Relaxed structures: ZnAs2

In ZnAs2, one Zn atom in 8 (site 1 of 2) was replaced by Mn or Ni. All runs used one cell of 24 atoms, in which the atoms and the lattice relaxed.

ZnAs2 (P21/c), relaxed in r2SCAN+rVV10:
{"group": "P2_1/c", "cell": {"a": 9.222, "b": 7.659, "c": 7.985, "beta": 102.5}, "sites": [["As", "4e", 0.0665, 0.7427, 0.8929], ["As", "4e", 0.2372, 0.5131, 0.4325], ["As", "4e", 0.2444, 0.5069, 0.9366], ["As", "4e", 0.3858, 0.5762, 0.719], ["Zn", "4e", 0.082, 0.2496, 0.394], ["Zn", "4e", 0.3888, 0.6002, 0.2234]]}

Mn substituting for Zn (site 1 of 2) in ZnAs2 (P21/c), 1 in 8, spin-polarized, relaxed in r2SCAN:
24
Lattice="-0.001 7.7333 0.0133 -1.7187 0.0137 7.8357 9.3028 -0.0012 -0.0145" pbc="T T T"
As 6.973 0.099 0.51
As 6.923 3.808 0.489
As 8.469 1.979 0.816
Zn 8.363 5.795 0.832
Zn 3.243 4.642 1.741
As 3.23 7.131 1.696
Zn 5.213 0.776 2.158
As 5.234 3.276 2.188
Mn 0.134 1.936 3.109
As -0.032 5.86 3.091
As 1.505 4.011 3.422
As 1.571 7.643 3.42
As 6.044 0.067 4.415
As 6.101 3.778 4.432
As 7.592 1.891 4.748
Zn 7.499 5.816 4.736
As 2.351 4.479 5.669
Zn 2.374 6.964 5.687
As 4.358 0.601 6.115
Zn 4.34 3.101 6.085
Zn -0.795 1.95 7.003
As -0.92 5.764 7.001
As 0.637 3.939 7.342
As 0.59 7.644 7.308

Mn substituting for Zn (site 1 of 2) in ZnAs2 (P21/c), 1 in 8, spin-polarized, relaxed in PBEsol:
24
Lattice="-0.0036 7.6903 0.017 -1.7066 0.018 7.7811 9.242 -0.0044 -0.0133" pbc="T T T"
As 6.92 0.082 0.518
As 6.881 3.785 0.485
As 8.427 1.955 0.844
Zn 8.302 5.758 0.83
Zn 3.214 4.618 1.737
As 3.206 7.086 1.696
Zn 5.173 0.77 2.142
As 5.187 3.249 2.173
Mn 0.136 1.929 3.09
As -0.044 5.827 3.07
As 1.478 3.96 3.387
As 1.538 7.633 3.408
As 6.016 0.068 4.371
As 6.058 3.768 4.41
As 7.573 1.894 4.7
Zn 7.444 5.786 4.702
As 2.342 4.46 5.63
Zn 2.359 6.928 5.642
Zn 4.313 3.086 6.045
As 4.33 0.608 6.068
Zn -0.777 1.939 6.961
As -0.925 5.734 6.951
As 0.593 7.607 7.25
As 0.635 3.917 7.307

Mn substituting for Zn (site 1 of 2) in ZnAs2 (P21/c), 1 in 8, spin-polarized, relaxed in r2SCAN+rVV10:
24
Lattice="-0.0014 7.6948 0.0143 -1.71 0.0148 7.7973 9.2657 -0.0017 -0.0122" pbc="T T T"
As 6.946 0.096 0.515
As 6.892 3.797 0.485
As 8.438 1.974 0.815
Zn 8.328 5.768 0.834
Zn 3.233 4.62 1.734
As 3.222 7.096 1.686
Zn 5.19 0.774 2.147
As 5.209 3.261 2.179
Mn 0.136 1.928 3.094
As -0.032 5.837 3.079
As 1.501 3.99 3.403
As 1.573 7.613 3.409
As 6.015 0.059 4.392
As 6.076 3.763 4.416
As 7.563 1.878 4.724
Zn 7.467 5.785 4.716
As 2.347 4.456 5.644
Zn 2.369 6.928 5.663
As 4.338 0.598 6.09
Zn 4.322 3.084 6.056
Zn -0.788 1.939 6.966
As -0.918 5.731 6.969
As 0.639 3.913 7.311
As 0.588 7.609 7.268

Ni substituting for Zn (site 1 of 2) in ZnAs2 (P21/c), 1 in 8, spin-polarized, relaxed in r2SCAN:
24
Lattice="-0.0047 7.7079 0.0138 -1.6605 0.0155 7.6045 9.3222 -0.0057 0.0601" pbc="T T T"
As 6.973 3.755 0.541
As 6.989 0.088 0.572
Zn 8.324 5.767 0.879
As 8.516 1.932 1.016
As 3.212 7.123 1.736
Zn 3.235 4.634 1.763
Zn 5.195 0.781 2.134
As 5.231 3.274 2.17
Ni 0.18 1.938 3.018
As 0.03 5.811 3.011
As 1.467 0.027 3.321
As 1.438 3.858 3.319
As 6.158 0.1 4.307
As 6.17 3.756 4.367
As 7.757 1.929 4.56
Zn 7.501 5.794 4.63
As 2.417 4.452 5.491
Zn 2.441 6.946 5.496
As 4.441 0.593 5.958
Zn 4.392 3.076 5.955
Zn -0.716 1.941 6.817
As -0.834 5.766 6.8
As 0.67 7.63 7.115
As 0.701 3.935 7.15

Ni substituting for Zn (site 1 of 2) in ZnAs2 (P21/c), 1 in 8, spin-polarized, relaxed in PBEsol (doubtful):
24
Lattice="-0.0046 7.6916 0.0066 -1.6653 0.0086 7.5312 9.2848 -0.0056 0.0454" pbc="T T T"
As 6.952 3.749 0.52
As 6.962 0.099 0.582
Zn 8.271 5.765 0.85
As 8.507 1.936 1.015
Zn 3.229 4.634 1.737
As 3.206 7.101 1.72
Zn 5.164 0.788 2.107
As 5.199 3.26 2.134
Ni 0.177 1.925 3.012
As 0.046 5.789 2.978
As 1.427 3.809 3.235
As 1.445 0.055 3.285
As 6.124 0.097 4.256
As 6.129 3.743 4.334
As 7.727 1.921 4.493
Zn 7.448 5.772 4.544
As 2.401 4.433 5.41
Zn 2.428 6.911 5.423
As 4.4 0.589 5.896
Zn 4.352 3.055 5.888
As -0.844 5.753 6.724
Zn -0.721 1.928 6.751
As 0.668 7.615 7.024
As 0.687 3.916 7.073

Ni substituting for Zn (site 1 of 2) in ZnAs2 (P21/c), 1 in 8, spin-polarized, relaxed in r2SCAN+rVV10:
24
Lattice="-0.0026 7.6653 0.0116 -1.6459 0.013 7.5732 9.2838 -0.0032 0.0693" pbc="T T T"
As 6.942 3.743 0.535
As 6.955 0.082 0.576
Zn 8.296 5.735 0.887
As 8.477 1.922 1.012
As 3.199 7.093 1.733
Zn 3.227 4.617 1.761
Zn 5.171 0.784 2.129
As 5.21 3.263 2.167
Ni 0.186 1.933 2.989
As 0.028 5.781 3.001
As 1.462 0.032 3.327
As 1.441 3.835 3.306
As 6.139 0.093 4.288
As 6.152 3.738 4.357
As 7.737 1.915 4.549
Zn 7.478 5.761 4.626
As 2.418 4.423 5.472
Zn 2.444 6.9 5.48
As 4.427 0.585 5.936
Zn 4.378 3.052 5.931
Zn -0.705 1.927 6.787
As -0.824 5.728 6.774
As 0.71 3.904 7.131
As 0.679 7.589 7.084
